Na2GaF5 (P4/mmm)

This crystal was built from K2AlF5 (Cmmm) by replacing Al by Ga, then replacing K by Na.

Structure relaxed by r2SCAN in our DFT code. Relaxed separately: the hybrid HSE06 (our DFT code), PBEsol (our DFT code) and the machine-learned potential PET-MAD-S 1.6.

Computing times, on virtual CPUs of a shared AMD EPYC server
Method | k-points | One run
r2SCAN (our DFT code) | 5×5×7 | 22 s on 1 CPU
PBEsol (our DFT code) | 5×5×7 | 15 s on 1 CPU
r2SCAN+SOC (our DFT code) | 5×5×7 | 40 s on 1 CPU
HSE06 (our DFT code) | 3×3×4 | 26 s on 1 CPU
HISS (our DFT code) | 3×3×4 | 34 s on 1 CPU
PET-MAD-S 1.6 | n/a | under 1 s on 1 CPU
One run is the wall time to compute the 8-atom cell from scratch, at fixed geometry with those k-points, plus any analysis of its bands, orbitals and charges, which differs between methods. Semilocal runs correct the energies, forces and stresses of HSE06 (our DFT code) and HISS (our DFT code) for a coarse k-mesh, and a single run's time leaves them out.

A machine-learned potential finds that this structure, once disturbed, distorts and gains at least 92 meV per atom. The HSE06 k-mesh is coarse, which can put its gap about 0.05 eV off.

The crystal is tetragonal (P4/mmm). Its primitive cell in fractional coordinates:
a, b, c = 5.528, 5.528, 3.741 Å; α, β, γ = 90°, 90°, 90°
F 0.5 0.5 0
F 0.2621 0.2621 0.5
F 0.7379 0.7379 0.5
F 0.7379 0.2621 0.5
F 0.2621 0.7379 0.5
Ga 0.5 0.5 0.5
Na 0 0.5 0
Na 0.5 0 0

Ga has 6 F at 1.86 to 1.87 Å.

At 0 K, r2SCAN finds it unstable, with imaginary vibration at the zone centre (down to 118i cm⁻¹).

Property | r2SCAN | HSE06 | PBEsol | PET-MAD-S 1.6
Band gap (eV) | 6.10 | 7.37 | 5.14 | n/a
Formation energy (eV/atom) | −2.866 | −2.755 | −2.634 | −2.883
Volume per atom (Å³) | 14.29 | 14.81 | 14.64 | 14.23
Harmonic-mean electron mass (m_e) | 0.581 | 0.580 | 0.581 | n/a
Long-wavelength refractive index | 1.35 | n/a | 1.38 | n/a
Highest TO phonon at Γ (cm⁻¹) | 653 | 627 | 616 | 659

In r2SCAN the gap is nearly direct; the valence edge is mainly F p; the conduction edge is mainly Na s and F s. AK13 in the program VASP disagrees on the harmonic-mean electron mass, giving 1.098 m_e.